Relaxed structures: Sr2ZrRuO6

The amount of N in Sr2ZrRuO6 was varied, by putting it in place of one O atom (6-fold site) in cells of 20 and 10 atoms. In each cell the atoms and the lattice relaxed.

Sr2ZrRuO6 (I4/m), spin-polarized, relaxed in BLYP (SIESTA):
{"group": "I4/m", "cell": {"a": 5.773, "c": 8.279}, "sites": [["O", "4e", 0, 0, 0.2543], ["O", "8h", 0.2026, 0.2877, 0.5], ["Ru", "2b", 0, 0, 0.5], ["Sr", "4d", 0, 0.5, 0.25], ["Zr", "2a", 0, 0, 0]]}

N substituting for O (6-fold site) in Sr2ZrRuO6 (I4/m), 16.7% N, spin-polarized, relaxed in r2SCAN (VASP) (doubtful):
10
Lattice="5.653 0 0 0 5.653 0 -2.8265 2.8265 4.1196" pbc="T T T"
O 1.71 1.185 0.015
O 4.468 1.71 0.015
O 1.185 3.943 0.015
O 3.943 4.468 0.015
Sr 0 2.827 2.043
O 2.827 2.827 2.047
Sr 2.827 5.653 2.043
N 0 5.653 2.176
Ru 0 5.653 4.021
Zr 2.827 2.827 4.085

N substituting for O (6-fold site) in Sr2ZrRuO6 (I4/m), 16.7% N, spin-polarized, relaxed in PBEsol (Quantum ESPRESSO) (doubtful):
10
Lattice="5.6339 0 0 0 5.6339 0 -2.817 2.817 4.0513" pbc="T T T"
O 1.686 1.194 0.017
O 4.44 1.686 0.017
O 1.194 3.948 0.017
O 3.948 4.44 0.017
Sr 0 2.817 2.013
O 2.817 2.817 1.978
Sr 2.817 5.634 2.013
N 0 5.634 2.146
Zr 2.817 2.817 4.03
Ru 0 5.634 3.959

N substituting for O (6-fold site) in Sr2ZrRuO6 (I4/m), 16.7% N, spin-polarized, relaxed in BLYP (SIESTA) (doubtful):
10
Lattice="5.7965 0 0 0 5.7965 0 -2.8983 2.8983 4.1564" pbc="T T T"
O 1.723 1.215 0.028
O 4.582 1.723 0.028
O 1.215 4.073 0.028
O 4.073 4.582 0.028
O 2.898 2.898 2.046
Sr 0 2.898 2.051
Sr 2.898 5.797 2.051
N 0 5.797 2.214
Zr 2.898 2.898 4.099
Ru 0 5.797 4.053
